Relaxed structures: CaCo2As2

The amount of Ge in CaCo2As2 was varied, by putting it in place of one As atom in cells of 25 and 10 atoms. In each cell the atoms and the lattice relaxed.

Ge substituting for As in CaCo2As2 (I4/mmm), 10% Ge, spin-polarized, relaxed in PBE (Quantum ESPRESSO):
{"group": "I4", "cell": {"a": 8.99, "c": 10.266}, "sites": [["As", "2a", 0, 0, 0.8278], ["As", "8c", 0.0997, 0.2991, 0.065], ["As", "8c", 0.1004, 0.2994, 0.3364], ["Ca", "2a", 0, 0, 0.2012], ["Ca", "8c", 0.1005, 0.3017, 0.7], ["Co", "4b", 0, 0.5, 0.4506], ["Co", "8c", 0.0991, 0.8016, 0.9485], ["Co", "8c", 0.1003, 0.7987, 0.451], ["Ge", "2a", 0, 0, 0.5665]]}

Ge substituting for As in CaCo2As2 (I4/mmm), 25% Ge, spin-polarized, relaxed in PBE (Quantum ESPRESSO):
10
Lattice="4.015 4.015 0 -4.0195 4.0195 0 -2.0075 -2.0075 5.1207" pbc="T T T"
Ca -0.002 4.017 0.017
As -2.01 2.01 1.331
As 2.008 2.008 1.417
Co -1.996 0.015 2.558
Co -4.005 2.023 2.558
Co -0.015 1.996 2.558
Co -2.023 4.005 2.558
As 0 0 3.748
Ge -0.002 4.017 3.741
Ca 2.008 2.008 5.115
